Relaxed structures: MgZnO2

A uniaxial stress strained MgZnO2 along [0001]. Positive strain is tensile. Indices refer to the conventional cell of the ordered crystal (R-3m). On the cubic axes of the simpler crystal in which Mg and Zn aren't told apart, [0001] is of the type <111>. The atoms and the rest of the lattice relaxed, so that the only stress is the imposed one.

MgZnO2 (R-3m), +1.5% uniaxial strain along [0001], relaxed in PBE (VASP):
{"group": "R-3m", "cell": {"a": 3.032, "c": 15.034}, "sites": [["Mg", "3a", 0, 0, 0], ["O", "6c", 0, 0, 0.2529], ["Zn", "3b", 0, 0, 0.5]]}

MgZnO2 (R-3m), +3% uniaxial strain along [0001], relaxed in PBE (VASP):
{"group": "R-3m", "cell": {"a": 3.023, "c": 15.257}, "sites": [["Mg", "3a", 0, 0, 0], ["O", "6c", 0, 0, 0.253], ["Zn", "3b", 0, 0, 0.5]]}

MgZnO2 (R-3m), +4.5% uniaxial strain along [0001], relaxed in PBE (VASP):
{"group": "R-3m", "cell": {"a": 3.015, "c": 15.479}, "sites": [["Mg", "3a", 0, 0, 0], ["O", "6c", 0, 0, 0.253], ["Zn", "3b", 0, 0, 0.5]]}

MgZnO2 (R-3m), +4.5% uniaxial strain along [0001], other dimensions held, relaxed in PBE (VASP):
{"group": "R-3m", "cell": {"a": 3.042, "c": 15.479}, "sites": [["Mg", "3a", 0, 0, 0], ["O", "6c", 0, 0, 0.2529], ["Zn", "3b", 0, 0, 0.5]]}
